Computed properties of BaMgTe4 (P21/c)

BaMgTe4 was built from CaMgTe4 (P21/c; itself made from MgO2 by substitution) by replacing Ca by Ba.

VASP relaxed the cell in PBE, with PBE PAW potentials (Mg, Te, Ba_sv), a 450 eV cutoff, Gaussian smearing of 0.02 eV. That geometry also served for the hybrid PBE0@PBE (GPAW). A copy was also relaxed with the machine-learned potential PET-OMAD-S.

Computing times, on virtual CPUs of a shared server
Method | k-points | One run
PBE (VASP) | 3×3×3 | not given
LAK (VASP) | 3×3×3 | not given
PBE0@PBE (GPAW) | 2×2×2 | 1.7 min on 4 CPUs
PET-OMAD-S | n/a | under 1 s on 1 CPU
One run is the wall time to compute the 12-atom cell from scratch, at fixed geometry with those k-points, plus any analysis of its bands, orbitals and charges, which differs between methods.

A machine-learned potential finds that this structure, once disturbed, distorts and gains at least 11 meV per atom. Spin-orbit coupling is left out of the properties listed below, though the crystal holds Te.

data_BaMgTe4
_symmetry_space_group_name_H-M 'P21/c'
_symmetry_Int_Tables_number 14
_cell_length_a 8.075
_cell_length_b 7.369
_cell_length_c 7.458
_cell_angle_alpha 90
_cell_angle_beta 99.03
_cell_angle_gamma 90
loop_
_atom_site_label
_atom_site_fract_x
_atom_site_fract_y
_atom_site_fract_z
Mg1 0 0 0
Ba1 0.5 0 0.5
Te1 0.0677 0.8735 0.3892
Te2 0.3417 0.4438 0.4

Ba has 6 Te at 3.45 to 3.58 Å; Mg has 6 Te at 2.95 to 3.02 Å.

Band gap (eV): PBE gives 1.02, PBE0@PBE gives 2.27
Formation energy (eV/atom): PBE gives −0.815, PET-OMAD-S gives −0.802
Volume per atom (Å³): PBE gives 36.52, PET-OMAD-S gives 34.13
Bulk modulus (GPa): PBE gives 28, PET-OMAD-S gives 31
Harmonic-mean electron mass (m_e): PBE gives 0.386
Harmonic-mean hole mass (m_e): PBE gives 0.43

In PBE the gap is indirect; the valence edge is mainly Te p; the conduction edge is mainly Te p.

At 0 K, PBE finds a vibration that is very soft or unstable.